Crystal record: Li2LaBiSe4 (P2/m)

The starting structure is a calculated one from the Alexandria database (agm004858969).

How was it computed?
The geometry is from r2SCAN (our DFT code, 500 eV cutoff) under symmetry constraints. Single-point runs followed with the hybrid HSE06 (our DFT code). Values from PBEsol (our DFT code) follow a separate relaxation.

Computing times, on virtual CPUs of a shared AMD EPYC server
Method | k-points | One run
r2SCAN (our DFT code) | 4×7×4 | 42 s on 1 CPU
PBEsol (our DFT code) | 4×7×4 | 34 s on 1 CPU
rSCAN (GPAW) | 4×7×4 | not given
DD-r2SCANH (VASP) | 3×4×2 | not given
HSE06 (our DFT code) | 3×4×2 | 44 s on 1 CPU
One run is the wall time to compute the 8-atom cell from scratch, at fixed geometry with those k-points, plus any analysis of its bands, orbitals and charges, which differs between methods. One run of DD-r2SCANH (VASP) leaves out the run for its permittivity.

Spin-orbit coupling is left out of the properties listed below, though the crystal holds Bi.

Where are the atoms?
The crystal is monoclinic, P2/m (No. 10), with a = 7.006 Å, b = 4.215 Å, c = 7.276 Å, β = 110.2°. Its sites are Li 1a (0, 0, 0), 1f (0, 1/2, 1/2); Se 2m (0.238, 0, 0.741), 2n (0.238, 1/2, 0.252); La 1e (1/2, 1/2, 0); Bi 1g (1/2, 0, 1/2). Li has 6 Se at 2.85 to 2.92 Å; La has 6 Se at 2.99 to 3.01 Å; Bi has 6 Se at 2.94 to 2.96 Å.

What is known of its stability?
At 0 K, r2SCAN finds a vibration that is very soft or unstable, though PBEsol finds no imaginary vibration at the zone centre.

What does the calculation predict?
Property | r2SCAN | HSE06 | PBEsol
Band gap (eV) | 1.74 | 1.97 | 1.33
Formation energy (eV/atom) | −1.392 | n/a | −1.215
Volume per atom (Å³) | 25.20 | n/a | 24.14
Mean static permittivity | n/a | n/a | 48.5
Bulk modulus (GPa) | n/a | n/a | 41
Harmonic-mean electron mass (m_e) | 0.359 | n/a | 0.342

In r2SCAN the gap is indirect; the valence edge is mainly Se p.